Relaxed structures: PdCu3

In PdCu3, every Pd atom was replaced by Li, Ga or Ag. Each began in the structure of PdCu3, and the atoms and the lattice relaxed within its symmetry.

PdCu3 (Pm-3m), relaxed in LDA (our DFT code):
{"group": "Pm-3m", "cell": {"a": 3.611}, "sites": [["Cu", "3c", 0, 0.5, 0.5], ["Pd", "1a", 0, 0, 0]]}

PdCu3 (Pm-3m), relaxed in LAK (VASP):
{"group": "Pm-3m", "cell": {"a": 3.766}, "sites": [["Cu", "3c", 0, 0.5, 0.5], ["Pd", "1a", 0, 0, 0]]}

PdCu3 (Pm-3m), relaxed in optB88-vdW (CP2K):
{"group": "Pm-3m", "cell": {"a": 3.747}, "sites": [["Cu", "3c", 0, 0.5, 0.5], ["Pd", "1a", 0, 0, 0]]}

LiCu3 (Pm-3m), relaxed in LDA (our DFT code):
{"group": "Pm-3m", "cell": {"a": 3.516}, "sites": [["Cu", "3c", 0, 0.5, 0.5], ["Li", "1a", 0, 0, 0]]}

LiCu3 (Pm-3m), relaxed in mBEEF (VASP):
{"group": "Pm-3m", "cell": {"a": 3.576}, "sites": [["Cu", "3c", 0, 0.5, 0.5], ["Li", "1a", 0, 0, 0]]}

LiCu3 (Pm-3m), relaxed in LAK (VASP):
{"group": "Pm-3m", "cell": {"a": 3.669}, "sites": [["Cu", "3c", 0, 0.5, 0.5], ["Li", "1a", 0, 0, 0]]}

LiCu3 (Pm-3m), relaxed in HSEsol (our DFT code):
{"group": "Pm-3m", "cell": {"a": 3.6}, "sites": [["Cu", "3c", 0, 0.5, 0.5], ["Li", "1a", 0, 0, 0]]}

GaCu3 (Pm-3m), relaxed in mBEEF (VASP):
{"group": "Pm-3m", "cell": {"a": 3.653}, "sites": [["Cu", "3c", 0, 0.5, 0.5], ["Ga", "1a", 0, 0, 0]]}

GaCu3 (Pm-3m), relaxed in LAK (VASP):
{"group": "Pm-3m", "cell": {"a": 3.72}, "sites": [["Cu", "3c", 0, 0.5, 0.5], ["Ga", "1a", 0, 0, 0]]}

GaCu3 (Pm-3m), relaxed in HSEsol (our DFT code):
{"group": "Pm-3m", "cell": {"a": 3.643}, "sites": [["Cu", "3c", 0, 0.5, 0.5], ["Ga", "1a", 0, 0, 0]]}

AgCu3 (Pm-3m), relaxed in LDA (our DFT code):
{"group": "Pm-3m", "cell": {"a": 3.657}, "sites": [["Ag", "1a", 0, 0, 0], ["Cu", "3c", 0, 0.5, 0.5]]}

AgCu3 (Pm-3m), relaxed in mBEEF (VASP):
{"group": "Pm-3m", "cell": {"a": 3.721}, "sites": [["Ag", "1a", 0, 0, 0], ["Cu", "3c", 0, 0.5, 0.5]]}

AgCu3 (Pm-3m), relaxed in LAK (VASP):
{"group": "Pm-3m", "cell": {"a": 3.821}, "sites": [["Ag", "1a", 0, 0, 0], ["Cu", "3c", 0, 0.5, 0.5]]}

AgCu3 (Pm-3m), relaxed in HSEsol (our DFT code):
{"group": "Pm-3m", "cell": {"a": 3.725}, "sites": [["Ag", "1a", 0, 0, 0], ["Cu", "3c", 0, 0.5, 0.5]]}

AgCu3 (Pm-3m), relaxed in optB88-vdW (CP2K):
{"group": "Pm-3m", "cell": {"a": 3.811}, "sites": [["Ag", "1a", 0, 0, 0], ["Cu", "3c", 0, 0.5, 0.5]]}

AgCu3 (Pm-3m), held on the lattice of PdCu3, relaxed in LDA (our DFT code):
{"group": "Pm-3m", "cell": {"a": 3.611}, "sites": [["Ag", "1a", 0, 0, 0], ["Cu", "3c", 0, 0.5, 0.5]]}

AgCu3 (Pm-3m), held on the lattice of PdCu3, relaxed in mBEEF (VASP):
{"group": "Pm-3m", "cell": {"a": 3.674}, "sites": [["Ag", "1a", 0, 0, 0], ["Cu", "3c", 0, 0.5, 0.5]]}

AgCu3 (Pm-3m), held on the lattice of PdCu3, relaxed in LAK (VASP):
{"group": "Pm-3m", "cell": {"a": 3.766}, "sites": [["Ag", "1a", 0, 0, 0], ["Cu", "3c", 0, 0.5, 0.5]]}

AgCu3 (Pm-3m), held on the lattice of PdCu3, relaxed in HSEsol (our DFT code):
{"group": "Pm-3m", "cell": {"a": 3.665}, "sites": [["Ag", "1a", 0, 0, 0], ["Cu", "3c", 0, 0.5, 0.5]]}
